Relaxed structures: La2O2S

The amount of As in strained La2O2S was varied, by putting it in place of one S atom in cells of 30 and 20 atoms. In each cell the atoms and the lattice normal to the strained plane relaxed.

La2O2S (P-3m1), under +3% of biaxial strain in the (0001) plane, relaxed in PBEsol (VASP):
{"group": "P-3m1", "cell": {"a": 4.141, "c": 6.683}, "sites": [["La", "2d", "1/3", "2/3", 0.2202], ["O", "2d", "1/3", "2/3", 0.8707], ["S", "1b", 0, 0, 0.5]]}

La2O2S (P-3m1), under +3% of biaxial strain in the (0001) plane, relaxed in MS2 (VASP):
{"group": "P-3m1", "cell": {"a": 4.141, "c": 6.773}, "sites": [["La", "2d", "1/3", "2/3", 0.2187], ["O", "2d", "1/3", "2/3", 0.8721], ["S", "1b", 0, 0, 0.5]]}

As substituting for S in La2O2S (P-3m1), under +3% of biaxial strain in the (0001) plane, 16.7% As, spin-polarized, relaxed in PBEsol (VASP):
{"group": "P-31m", "cell": {"a": 7.173, "c": 13.527}, "sites": [["As", "1a", 0, 0, 0], ["La", "6k", 0, 0.333, 0.3618], ["La", "6k", 0, 0.3369, 0.8559], ["O", "6k", 0, 0.3337, 0.6829], ["O", "6k", 0, 0.3341, 0.1889], ["S", "1b", 0, 0, 0.5], ["S", "2c", "1/3", "2/3", 0], ["S", "2d", "1/3", "2/3", 0.5]]}

As substituting for S in La2O2S (P-3m1), under +3% of biaxial strain in the (0001) plane, 16.7% As, spin-polarized, relaxed in MS2 (VASP):
{"group": "P-31m", "cell": {"a": 7.173, "c": 13.705}, "sites": [["As", "1a", 0, 0, 0], ["La", "6k", 0, 0.333, 0.361], ["La", "6k", 0, 0.3368, 0.8552], ["O", "6k", 0, 0.3337, 0.6837], ["O", "6k", 0, 0.3341, 0.1895], ["S", "1b", 0, 0, 0.5], ["S", "2c", "1/3", "2/3", 0], ["S", "2d", "1/3", "2/3", 0.5]]}

As substituting for S in La2O2S (P-3m1), under +3% of biaxial strain in the (0001) plane, 25% As, spin-polarized, relaxed in PBEsol (VASP):
{"group": "C2/m", "cell": {"a": 13.604, "b": 8.282, "c": 9.88, "beta": 133.45}, "sites": [["As", "2a", 0, 0, 0], ["La", "4i", 0.0267, 0.5, 0.3338], ["La", "4i", 0.0272, 0, 0.3364], ["La", "8j", 0.2272, 0.2514, 0.1687], ["O", "4i", 0.1454, 0.5, 0.665], ["O", "4i", 0.1466, 0, 0.6661], ["O", "8j", 0.1021, 0.2503, 0.8321], ["S", "2b", 0, 0.5, 0], ["S", "4f", 0.25, 0.25, 0.5]]}

As substituting for S in La2O2S (P-3m1), under +3% of biaxial strain in the (0001) plane, 25% As, spin-polarized, relaxed in MS2 (VASP):
{"group": "C2/m", "cell": {"a": 13.782, "b": 8.282, "c": 9.92, "beta": 133.69}, "sites": [["As", "2a", 0, 0, 0], ["La", "4i", 0.0264, 0.5, 0.3334], ["La", "4i", 0.0272, 0, 0.3367], ["La", "8j", 0.2296, 0.2507, 0.1705], ["O", "4i", 0.1436, 0.5, 0.6645], ["O", "4i", 0.1464, 0, 0.6674], ["O", "8j", 0.1025, 0.2503, 0.8328], ["S", "2b", 0, 0.5, 0], ["S", "4f", 0.25, 0.25, 0.5]]}
